Relaxed structures: WMoS3Se

In WMoS3Se, every W atom was replaced by Nb or Re. Each began in the structure of WMoS3Se, and the atoms and the lattice relaxed within its symmetry.

NbMoS3Se (P3m1), relaxed in PBE+D3(BJ) (VASP):
{"group": "P3m1", "cell": {"a": 3.251, "c": 24.329}, "sites": [["Mo", "1b", "1/3", "2/3", 0.6241], ["Mo", "1c", "2/3", "1/3", 0.3795], ["Nb", "1b", "1/3", "2/3", 0.1229], ["Nb", "1c", "2/3", "1/3", 0.8677], ["S", "1b", "1/3", "2/3", 0.3165], ["S", "1b", "1/3", "2/3", 0.4424], ["S", "1b", "1/3", "2/3", 0.8037], ["S", "1c", "2/3", "1/3", 0.059], ["S", "1c", "2/3", "1/3", 0.5612], ["S", "1c", "2/3", "1/3", 0.687], ["Se", "1b", "1/3", "2/3", 0.9404], ["Se", "1c", "2/3", "1/3", 0.1957]]}
